Computed properties of W2Ru2CN (Pm)

W2Ru2CN was derived from Mo2Ru2CN (Pm; itself made from Mo2N by substitution) by replacing Mo by W.

Method
r2SCAN: meta-GGA DFT (our DFT code), gave the structure
HSE06: hybrid DFT (our DFT code), relaxed for itself

Computing times, on virtual CPUs of a shared AMD EPYC server
Method | k-points | One run
r2SCAN (our DFT code) | 8×12×7 | 1.8 min on 1 CPU
r2SCAN+SOC (our DFT code) | 8×12×7 | 1.9 min on 2 CPUs
HSE06 (our DFT code) | 7×10×6 | 81 s on 4 CPUs
HISS (our DFT code) | 7×10×6 | 61 s on 4 CPUs
One run is the wall time to compute the 6-atom cell from scratch, at fixed geometry with those k-points, plus any analysis of its bands, orbitals and charges, which differs between methods.

The formation energy's elemental references include diamond-cubic C. The plasma energy is the unscreened one, from the bands' slopes on the Fermi surface, which was sampled on a fine grid of its own, and not on the k-mesh. It is not the plasmon's energy, which is shifted by transitions between bands. Among metals that have been measured, Drude fits to optical data mostly come within 10% of such values for simple and noble metals. They are up to about 40% lower for transition metals and their compounds, and lower still for strongly correlated ones. The mean over directions is a root mean square. Spin-orbit coupling can matter with W: in tests on metals with 5d elements, it lowered the plasma energy by 5% typically and 17% at most. The resistivity is only the part that phonons cause in a perfect, ordered crystal, by the Boltzmann equation with harmonic phonons and no thermal expansion. In tests, half of 74 compounds measured 1.1 to 2 times r2SCAN's value, or 1.2 to 2.1 times PBEsol's, in part from their defects. A quarter measured more, carbides often several times as much, and a few about a third less than was computed. Spin-orbit coupling is left out, and can matter with W: in tests with Ta, W, Re, Ir and Pt, leaving it out put the resistivity 4 to 36% low. The mean over directions is the inverse of the mean conductivity, and is near a polycrystal's value. HSE06 tends to make a metal's bands too wide and its moments too large, so a GGA is often nearer to measurement.

Properties
Method | Formation energy (eV/atom) | Volume per atom (Å³) | Resistivity from phonons at 300 K (mean over directions), in μΩ cm | Drude plasma energy (mean over directions), in eV
r2SCAN | 0.118 | 11.64 | 64.2 | 3.02
HSE06 | 0.154 | 11.40 | n/a | n/a

It has no band gap in r2SCAN, and the states at the Fermi level are mainly Ru d and W d. It has none in HSE06 or HISS either. Local-orbital LDA in the program SIESTA disagrees on the formation energy, giving −0.076 eV/atom. VdW-DF2 in the program VASP disagrees on the volume per atom, giving 12.90 Å³.

Stability
At 0 K, r2SCAN finds no imaginary vibration in a supercell of 180 atoms. In r2SCAN it is unstable against its elements.

Structure
The crystal is monoclinic (Pm). Its primitive cell in POSCAR format:
W2Ru2CN
1.0
4.9164 0 0.0002
0 2.9049 0
-1.6387 0 4.891
C N W Ru
1 1 2 2
Direct
0.5133 0.5 0.9908
0.0211 0 0.0244
0.2312 0 0.7295
0.2646 0.5 0.281
0.7468 0 0.269
0.723 0.5 0.7052